Relaxed structures: Ni2Sn

In Ni2Sn, one Ni atom in 24 (11-fold site) was replaced by Al, Fe or Pd. All runs used one cell of 36 atoms, in which the atoms and the lattice relaxed.

Ni2Sn (P63/mmc), relaxed in HSE06:
{"group": "P6_3/mmc", "cell": {"a": 4.233, "c": 5.229}, "sites": [["Ni", "2a", 0, 0, 0], ["Ni", "2c", "1/3", "2/3", 0.25], ["Sn", "2d", "1/3", "2/3", 0.75]]}

Al substituting for Ni (11-fold site) in Ni2Sn (P63/mmc), 1 in 24, relaxed in r2SCAN:
{"group": "P-62m", "cell": {"a": 7.391, "c": 10.51}, "sites": [["Al", "1a", 0, 0, 0], ["Ni", "1b", 0, 0, 0.5], ["Ni", "2c", "1/3", "2/3", 0], ["Ni", "2d", "1/3", "2/3", 0.5], ["Ni", "6i", 0, 0.333, 0.2487], ["Ni", "6i", 0, 0.6628, 0.374], ["Ni", "6i", 0, 0.6911, 0.122], ["Sn", "2e", 0, 0, 0.2638], ["Sn", "3f", 0, 0.356, 0], ["Sn", "3g", 0, 0.3341, 0.5], ["Sn", "4h", "1/3", "2/3", 0.251]]}

Al substituting for Ni (11-fold site) in Ni2Sn (P63/mmc), 1 in 24, relaxed in PBEsol:
{"group": "P-62m", "cell": {"a": 7.368, "c": 10.464}, "sites": [["Al", "1a", 0, 0, 0], ["Ni", "1b", 0, 0, 0.5], ["Ni", "2c", "1/3", "2/3", 0], ["Ni", "2d", "1/3", "2/3", 0.5], ["Ni", "6i", 0, 0.3328, 0.2486], ["Ni", "6i", 0, 0.6628, 0.3741], ["Ni", "6i", 0, 0.6896, 0.1223], ["Sn", "2e", 0, 0, 0.2638], ["Sn", "3f", 0, 0.3558, 0], ["Sn", "3g", 0, 0.3341, 0.5], ["Sn", "4h", "1/3", "2/3", 0.251]]}

Fe substituting for Ni (11-fold site) in Ni2Sn (P63/mmc), 1 in 24, spin-polarized, relaxed in r2SCAN:
{"group": "P-62m", "cell": {"a": 7.372, "c": 10.451}, "sites": [["Fe", "1b", 0, 0, 0.5], ["Ni", "1a", 0, 0, 0], ["Ni", "2c", "1/3", "2/3", 0], ["Ni", "2d", "1/3", "2/3", 0.5], ["Ni", "6i", 0, 0.3327, 0.3751], ["Ni", "6i", 0, 0.3342, 0.1252], ["Ni", "6i", 0, 0.6675, 0.2506], ["Sn", "2e", 0, 0, 0.2471], ["Sn", "3f", 0, 0.6664, 0], ["Sn", "3g", 0, 0.6604, 0.5], ["Sn", "4h", "1/3", "2/3", 0.2498]]}

Fe substituting for Ni (11-fold site) in Ni2Sn (P63/mmc), 1 in 24, spin-polarized, relaxed in PBEsol:
{"group": "P-62m", "cell": {"a": 7.34, "c": 10.402}, "sites": [["Fe", "1a", 0, 0, 0], ["Ni", "1b", 0, 0, 0.5], ["Ni", "2c", "1/3", "2/3", 0], ["Ni", "2d", "1/3", "2/3", 0.5], ["Ni", "6i", 0, 0.333, 0.2498], ["Ni", "6i", 0, 0.6658, 0.1246], ["Ni", "6i", 0, 0.6667, 0.3747], ["Sn", "2e", 0, 0, 0.2506], ["Sn", "3f", 0, 0.3361, 0], ["Sn", "3g", 0, 0.3334, 0.5], ["Sn", "4h", "1/3", "2/3", 0.2501]]}

Pd substituting for Ni (11-fold site) in Ni2Sn (P63/mmc), 1 in 24, relaxed in r2SCAN:
{"group": "P-62m", "cell": {"a": 7.386, "c": 10.487}, "sites": [["Ni", "1b", 0, 0, 0.5], ["Ni", "2c", "1/3", "2/3", 0], ["Ni", "2d", "1/3", "2/3", 0.5], ["Ni", "6i", 0, 0.3326, 0.2496], ["Ni", "6i", 0, 0.6624, 0.1273], ["Ni", "6i", 0, 0.6664, 0.3756], ["Pd", "1a", 0, 0, 0], ["Sn", "2e", 0, 0, 0.2564], ["Sn", "3f", 0, 0.3441, 0], ["Sn", "3g", 0, 0.3338, 0.5], ["Sn", "4h", "1/3", "2/3", 0.2508]]}

Pd substituting for Ni (11-fold site) in Ni2Sn (P63/mmc), 1 in 24, relaxed in PBEsol:
{"group": "P-62m", "cell": {"a": 7.362, "c": 10.442}, "sites": [["Ni", "1b", 0, 0, 0.5], ["Ni", "2c", "1/3", "2/3", 0], ["Ni", "2d", "1/3", "2/3", 0.5], ["Ni", "6i", 0, 0.3327, 0.2497], ["Ni", "6i", 0, 0.6628, 0.1272], ["Ni", "6i", 0, 0.6664, 0.3756], ["Pd", "1a", 0, 0, 0], ["Sn", "2e", 0, 0, 0.2562], ["Sn", "3f", 0, 0.3439, 0], ["Sn", "3g", 0, 0.3338, 0.5], ["Sn", "4h", "1/3", "2/3", 0.2507]]}

Pd substituting for Ni (11-fold site) in Ni2Sn (P63/mmc), 1 in 24, relaxed in HSE06:
{"group": "P-62m", "cell": {"a": 7.363, "c": 10.5}, "sites": [["Ni", "1a", 0, 0, 0], ["Ni", "2c", "1/3", "2/3", 0], ["Ni", "2d", "1/3", "2/3", 0.5], ["Ni", "6i", 0, 0.3335, 0.1244], ["Ni", "6i", 0, 0.3374, 0.3729], ["Ni", "6i", 0, 0.6673, 0.2504], ["Pd", "1b", 0, 0, 0.5], ["Sn", "2e", 0, 0, 0.2435], ["Sn", "3f", 0, 0.6662, 0], ["Sn", "3g", 0, 0.6554, 0.5], ["Sn", "4h", "1/3", "2/3", 0.2492]]}
